Relaxed structures: CaCuGa2Si

In CaCuGa2Si, a fraction x of the Si atoms was replaced by Sn. Every composition used one cell of 15 atoms with 3 of these sites, and the atoms and the lattice relaxed.

CaCuGa2Si (C2), relaxed in r2SCAN (VASP):
{"group": "C2", "cell": {"a": 5.79, "b": 10.545, "c": 4.047, "beta": 134.33}, "sites": [["Ca", "2a", 0, 0.0008, 0], ["Cu", "2b", 0, 0.7623, 0.5], ["Ga", "2a", 0, 0.6172, 0], ["Ga", "2b", 0, 0.2511, 0.5], ["Si", "2a", 0, 0.3873, 0]]}

CaCuGa2Si (C2), relaxed in PBEsol (VASP):
{"group": "C2", "cell": {"a": 5.742, "b": 10.513, "c": 4.013, "beta": 134.27}, "sites": [["Ca", "2b", 0, 0.9999, 0.5], ["Cu", "2a", 0, 0.7629, 0], ["Ga", "2a", 0, 0.251, 0], ["Ga", "2b", 0, 0.617, 0.5], ["Si", "2b", 0, 0.3878, 0.5]]}

Ca3Cu3Ga6SnSi2 (C2), relaxed in PBEsol (VASP):
{"group": "C2", "cell": {"a": 5.848, "b": 10.663, "c": 9.216, "beta": 107.42}, "sites": [["Ca", "2b", 0, 0.3254, 0.5], ["Ca", "4c", 0.1678, 0.8323, 0.8349], ["Cu", "2a", 0, 0.069, 0], ["Cu", "4c", 0.1294, 0.578, 0.3116], ["Ga", "2a", 0, 0.5802, 0], ["Ga", "2b", 0, 0.7078, 0.5], ["Ga", "4c", 0.1705, 0.2148, 0.8358], ["Ga", "4c", 0.1769, 0.0875, 0.3118], ["Si", "4c", 0.1707, 0.4406, 0.8427], ["Sn", "2b", 0, 0.9553, 0.5]]}

Ca3Cu3Ga6Sn2Si (C2), unstable to distortion according to a learned potential, relaxed in PBEsol (VASP):
{"group": "C2", "cell": {"a": 5.916, "b": 10.88, "c": 9.388, "beta": 107.69}, "sites": [["Ca", "2a", 0, 0.663, 0], ["Ca", "4c", 0.1667, 0.1552, 0.331], ["Cu", "2b", 0, 0.4239, 0.5], ["Cu", "4c", 0.2031, 0.9097, 0.8517], ["Ga", "2a", 0, 0.0447, 0], ["Ga", "2b", 0, 0.928, 0.5], ["Ga", "4c", 0.153, 0.4179, 0.8512], ["Ga", "4c", 0.1633, 0.5421, 0.3286], ["Si", "2a", 0, 0.2687, 0], ["Sn", "4c", 0.165, 0.7831, 0.3264]]}

CaCuGa2Sn (C2), relaxed in r2SCAN (VASP):
{"group": "C2", "cell": {"a": 6.013, "b": 11.246, "c": 4.263, "beta": 134.76}, "sites": [["Ca", "2a", 0, 0.0171, 0], ["Cu", "2b", 0, 0.2432, 0.5], ["Ga", "2a", 0, 0.6258, 0], ["Ga", "2b", 0, 0.7433, 0.5], ["Sn", "2a", 0, 0.3892, 0]]}

CaCuGa2Sn (C2), relaxed in PBEsol (VASP):
{"group": "C2", "cell": {"a": 5.962, "b": 11.211, "c": 4.227, "beta": 134.78}, "sites": [["Ca", "2a", 0, 0.0176, 0], ["Cu", "2b", 0, 0.2434, 0.5], ["Ga", "2a", 0, 0.6251, 0], ["Ga", "2b", 0, 0.7431, 0.5], ["Sn", "2a", 0, 0.3894, 0]]}
